Relaxed structures: Sb

Films of Sb with (0001) faces were cut to different thicknesses. Each has the bulk's composition, and bare surfaces. The in-plane lattice was held at the bulk's, and all atoms relaxed.

The (0001) surface of Sb (R-3m), 7.4 Å film, relaxed in r2SCAN (VASP):
4
Lattice="4.3452 0 0 -2.1726 3.763 0 0 0 18.2195" pbc="T T F"
Sb 0 0 6.41
Sb 0 2.509 7.924
Sb 2.173 1.254 10.296
Sb 0 0 11.81

The (0001) surface of Sb (R-3m), 7.4 Å film, relaxed in LDA (CP2K):
4
Lattice="4.2984 0 0 -2.1492 3.7225 0 0 0 18.2195" pbc="T T F"
Sb 0 0 6.483
Sb 0 2.482 7.987
Sb 2.149 1.241 10.232
Sb 0 0 11.737

The (0001) surface of Sb (R-3m), 11.0 Å film, relaxed in r2SCAN (VASP):
6
Lattice="4.3452 0 0 -2.1726 3.763 0 0 0 21.8971" pbc="T T F"
Sb 0 0 6.317
Sb 0 2.509 7.834
Sb 2.173 1.254 10.197
Sb 0 0 11.7
Sb 0 2.509 14.063
Sb 2.173 1.254 15.58

The (0001) surface of Sb (R-3m), 11.0 Å film, relaxed in LDA (CP2K):
6
Lattice="4.2984 0 0 -2.1492 3.7225 0 0 0 21.8971" pbc="T T F"
Sb 0 0 6.464
Sb 0 2.482 7.972
Sb 2.149 1.241 10.203
Sb 0 0 11.694
Sb 0 2.482 13.925
Sb 2.149 1.241 15.433

The (0001) surface of Sb (R-3m), 14.7 Å film, relaxed in r2SCAN (VASP):
8
Lattice="4.3452 0 0 -2.1726 3.763 0 0 0 25.5746" pbc="T T F"
Sb 0 0 6.221
Sb 0 2.509 7.737
Sb 2.173 1.254 10.105
Sb 0 0 11.612
Sb 0 2.509 13.963
Sb 2.173 1.254 15.47
Sb 0 0 17.838
Sb 0 2.509 19.353

The (0001) surface of Sb (R-3m), 14.7 Å film, relaxed in LDA (CP2K):
8
Lattice="4.2984 0 0 -2.1492 3.7225 0 0 0 25.5746" pbc="T T F"
Sb 0 0 6.435
Sb 0 2.482 7.943
Sb 2.149 1.241 10.183
Sb 0 0 11.681
Sb 0 2.482 13.894
Sb 2.149 1.241 15.392
Sb 0 0 17.631
Sb 0 2.482 19.14

The (0001) surface of Sb (R-3m), 18.4 Å film, relaxed in r2SCAN (VASP):
10
Lattice="4.3452 0 0 -2.1726 3.763 0 0 0 29.2522" pbc="T T F"
Sb 0 0 6.14
Sb 0 2.509 7.655
Sb 2.173 1.254 10.019
Sb 0 0 11.525
Sb 0 2.509 13.87
Sb 2.173 1.254 15.382
Sb 0 0 17.727
Sb 0 2.509 19.233
Sb 2.173 1.254 21.597
Sb 0 0 23.112

The (0001) surface of Sb (R-3m), 18.4 Å film, relaxed in r2SCAN+D3(BJ) (VASP):
10
Lattice="4.3271 0 0 -2.1636 3.7474 0 0 0 29.2522" pbc="T T F"
Sb 0 0 6.274
Sb 0 2.498 7.794
Sb 2.164 1.249 10.094
Sb 0 0 11.601
Sb 0 2.498 13.869
Sb 2.164 1.249 15.383
Sb 0 0 17.651
Sb 0 2.498 19.158
Sb 2.164 1.249 21.458
Sb 0 0 22.978

The (0001) surface of Sb (R-3m), 18.4 Å film, relaxed in LDA (CP2K):
10
Lattice="4.2984 0 0 -2.1492 3.7225 0 0 0 29.2522" pbc="T T F"
Sb 0 0 6.42
Sb 0 2.482 7.929
Sb 2.149 1.241 10.163
Sb 0 0 11.661
Sb 0 2.482 13.873
Sb 2.149 1.241 15.379
Sb 0 0 17.591
Sb 0 2.482 19.09
Sb 2.149 1.241 21.323
Sb 0 0 22.832
